Monoclinic Y4Hf2AsP5 from first principles

This crystal was modelled from Y2HfP3 (P-3m1) by replacing 16.7% of the P by As in an ordered pattern.

Method
VASP relaxed the cell in r2SCAN, with PBE PAW potentials (P, As, Y_sv, Hf_pv), a 450 eV cutoff, Gaussian smearing of 0.1 eV. A copy was also relaxed with PBEsol (VASP), the machine-learned potential PET-OMat-S and BEEF-vdW (VASP).

Computing times, on virtual CPUs of a shared Intel Xeon server
Method | k-points | One run
r2SCAN (VASP) | 8×8×8 | 4 min on 16 CPUs
PBEsol (VASP) | 8×8×8 | 2.6 min on 12 CPUs
BEEF-vdW (VASP) | 8×8×8 | 2.8 min on 16 CPUs
PET-OMat-S | n/a | under 1 s on 1 CPU
One run is the wall time to compute the 12-atom cell from scratch, at fixed geometry with those k-points, plus any analysis of its bands, orbitals and charges, which differs between methods.

The formation energy's elemental references include orthorhombic P. BEEF-vdW is a GGA with nonlocal correlation for dispersion forces, fitted with surface chemistry in mind. The density of states is a broadened average over interpolated bands, and can be 20% or more from the value at the Fermi level itself.

Properties
Method | Formation energy (eV/atom) | Volume per atom (Å³) | Bulk modulus (GPa) | Density of states within 0.4 eV of E_F (states/eV per atom)
r2SCAN | −1.707 | 21.15 | n/a | 0.25
PBEsol | −1.546 | 20.45 | n/a | 0.26
PET-OMat-S | −1.507 | 21.16 | 98 | n/a
BEEF-vdW | −1.487 | 21.17 | n/a | 0.27

It has no band gap in r2SCAN, and the states at the Fermi level are mainly Hf d and Y d.

Stability
At 0 K, PET-OMat-S finds no imaginary vibration in a supercell of 48 atoms.

Structure
Monoclinic, C2/m (No. 12), with a = 20.425 Å, b = 3.899 Å, c = 6.754 Å, β = 109.3°
As 2a (0, 0, 0)
P 2d (0, 1/2, 1/2), 4i (0.8240, 0, 0.158), 4i (0.3251, 0, 0.658)
Y 4i (0.0873, 0, 0.424), 4i (0.4114, 0, 0.082)
Hf 4i (0.2498, 0, 0.252)